Relaxed structures: NaLiPt4

One point defect at a time was put into NaLiPt4: Pt-on-Li antisite; Na vacancy. The perfect cell has 24 atoms. Its lattice was held, and the atoms relaxed.

A neutral Pt-on-Li antisite in NaLiPt4 (F-43m), 24-atom cell, relaxed in PBE (Quantum ESPRESSO):
{"group": "P-43m", "cell": {"a": 7.502}, "sites": [["Li", "3d", 0, 0, 0.5], ["Na", "4e", 0.2505, 0.2505, 0.7495], ["Pt", "1b", 0.5, 0.5, 0.5], ["Pt", "4e", 0.125, 0.125, 0.125], ["Pt", "12i", 0.1276, 0.3761, 0.3761]]}

A neutral Na vacancy in NaLiPt4 (F-43m), 24-atom cell, relaxed in PBE (Quantum ESPRESSO):
{"group": "P-43m", "cell": {"a": 7.502}, "sites": [["Li", "4e", 0.2193, 0.2193, 0.7808], ["Na", "3c", 0, 0.5, 0.5], ["Pt", "4e", 0.3752, 0.3752, 0.3752], ["Pt", "12i", 0.1245, 0.1245, 0.374]]}
